Crystal record: Y2ScInSb4 (I-4m2)

Y2ScInSb4 was built from Y2ScAlN4 (I-4m2; itself made from ScN by substitution) by replacing Al by In, then replacing N by Sb.

Method
We optimised the atoms and lattice with plane-wave r2SCAN in VASP, keeping the symmetry. For comparison we relaxed it with PBEsol (VASP) and the machine-learned potential PET-MAD-S 1.6.

Computing times, on virtual CPUs of a shared AMD EPYC server
Method | k-points | One run
r2SCAN (VASP) | 9×9×9 | not given
r2SCAN (GPAW) | 9×9×9 | 60 min on 8 CPUs
PBEsol (VASP) | 9×9×9 | not given
HSE06 (VASP) | 5×5×5 | not given
PET-MAD-S 1.6 | n/a | under 1 s on 1 CPU
One run is the wall time to compute the 8-atom cell from scratch, at fixed geometry with those k-points, plus any analysis of its bands, orbitals and charges, which differs between methods.

A machine-learned potential finds that this structure, once disturbed, distorts and gains at least 8 meV per atom. The density of states is a broadened average over interpolated bands, and can be 20% or more from the value at the Fermi level itself.

Structure
The crystal is tetragonal (I-4m2). Its primitive cell in JSON:
{"lattice_angstrom": [[-3.0571, 3.0571, 6.2098], [3.0571, -3.0571, 6.2098], [3.0571, 3.0571, -6.2098]], "species": ["Sb", "Sb", "Sb", "Sb", "In", "Sc", "Y", "Y"], "fractional": [[0.2566, 0.2566, 0.0], [0.0014, 0.5014, 0.5], [0.7434, 0.7434, 0.0], [0.4986, 0.9986, 0.5], [0.75, 0.25, 0.5], [0.5, 0.5, 0.0], [0.0, 0.0, 0.0], [0.25, 0.75, 0.5]]}

Properties
Property | Method and value
Formation energy (eV/atom) | r2SCAN gives −0.893, PBEsol gives −0.727, PET-MAD-S 1.6 gives −0.916
Volume per atom (Å³) | r2SCAN gives 29.02, PBEsol gives 27.95, PET-MAD-S 1.6 gives 28.77
Density of states at E_F (states/eV per atom) | r2SCAN gives 0.28, PBEsol gives 0.36

It has no band gap in r2SCAN.

Stability
At 0 K, PET-MAD-S 1.6 finds a vibration that is very soft or unstable.